Orthorhombic TaNb3AsP3 from first principles

The starting structure is that of NbP (I4_1md), with 1/4 of the Nb replaced by Ta and 1/4 of the P replaced by As in one ordered arrangement.

PBEsol: plane-wave DFT (GPAW), gave the structure
MACE-MPA-0: machine-learned potential, relaxed for itself

Computing times, on virtual CPUs of a shared server
Method | k-points | One run
PBEsol (GPAW) | 11×11×3 | 3.7 min on 2 CPUs
revTPSS (VASP) | 11×11×3 | not given
MACE-MPA-0 | n/a | under 1 s on 1 CPU
One run is the wall time to compute the 8-atom cell from scratch, at fixed geometry with those k-points, plus any analysis of its bands, orbitals and charges, which differs between methods.

The density of states is a broadened average over interpolated bands, and can be 20% or more from the value at the Fermi level itself. The orbitals' densities at the program's own Fermi level add up to more than the PBEsol density of states. Two such values in three are over 10% too low, and some by half. The formation energy's elemental references include orthorhombic P.

data_TaNb3AsP3
_symmetry_space_group_name_H-M 'Pmm2'
_symmetry_Int_Tables_number 25
_cell_length_a 3.334
_cell_length_b 3.359
_cell_length_c 11.373
_cell_angle_alpha 90
_cell_angle_beta 90
_cell_angle_gamma 90
loop_
_atom_site_label
_atom_site_fract_x
_atom_site_fract_y
_atom_site_fract_z
P1 0 0 0.0825
P2 0.5 0 0.3287
P3 0 0.5 0.8361
As1 0.5 0.5 0.5828
Nb1 0 0 0.4934
Nb2 0.5 0.5 0.0024
Nb3 0.5 0 0.7568
Ta1 0 0.5 0.2478

Method | Formation energy (eV/atom) | Volume per atom (Å³) | Bulk modulus (GPa) | Density of states at E_F (states/eV per atom)
PBEsol | −0.999 | 15.92 | n/a | 0.12
MACE-MPA-0 | −0.862 | 16.00 | 203 | n/a

It has no band gap in PBEsol, and the states at the Fermi level are mainly Nb d.

At 0 K, MACE-MPA-0 finds no imaginary vibration in a supercell of 32 atoms.